Crystal record: Pd2Pt6GeSi7 (Pm)

Pd2Pt6GeSi7 was derived from Pd2Ni6GeSi7 (Pm; itself made from NiSi by substitution) by replacing Ni by Pt.

PBEsol: plane-wave DFT (VASP), gave the structure
PET-OMat-S: machine-learned potential, relaxed for itself
r2SCAN: meta-GGA DFT (GPAW), relaxed for itself

Computing times, on virtual CPUs of a shared Intel Xeon server
Method | k-points | One run
PBEsol (VASP) | 4×9×4 | not given
r2SCAN (GPAW) | 4×9×4 | 12 min on 8 CPUs
r2SCAN (VASP) | 4×9×4 | not given
PET-OMat-S | n/a | under 1 s on 1 CPU
One run is the wall time to compute the 16-atom cell from scratch, at fixed geometry with those k-points, plus any analysis of its bands, orbitals and charges, which differs between methods.

The density of states is a broadened average over interpolated bands, and can be 20% or more from the value at the Fermi level itself.

Formation energy (eV/atom): PBEsol gives −0.693, PET-OMat-S gives −0.616
Volume per atom (Å³): PBEsol gives 14.97, PET-OMat-S gives 15.46, r2SCAN gives 15.27
Density of states within 0.4 eV of E_F (states/eV per atom): PBEsol gives 0.26, r2SCAN gives 0.25

It has no band gap in PBEsol.

At 0 K, PET-OMat-S finds it unstable against strain.

The crystal is monoclinic (Pm). Its primitive cell in extended XYZ format, in Å:
16
Lattice="0 -0.6193 -8.1728 -3.5807 0 0 0 8.179 -0.0831" pbc="T T T"
Si -1.79 5.663 -1.02
Si 0 1.889 -7.222
Si -1.79 4.599 -5.782
Si 0 2.938 -2.492
Si -1.79 1.253 -5.079
Si 0 6.286 -3.159
Si -1.79 0.863 -1.672
Pt 0 4.264 -7.464
Pt 0 2.934 -4.91
Pt -1.79 4.631 -3.34
Pt 0 0.538 -3.313
Pt 0 7.33 -0.898
Pt -1.79 0.285 -7.411
Ge 0 6.728 -6.579
Pd -1.79 3.251 -0.849
Pd -1.79 7.025 -4.856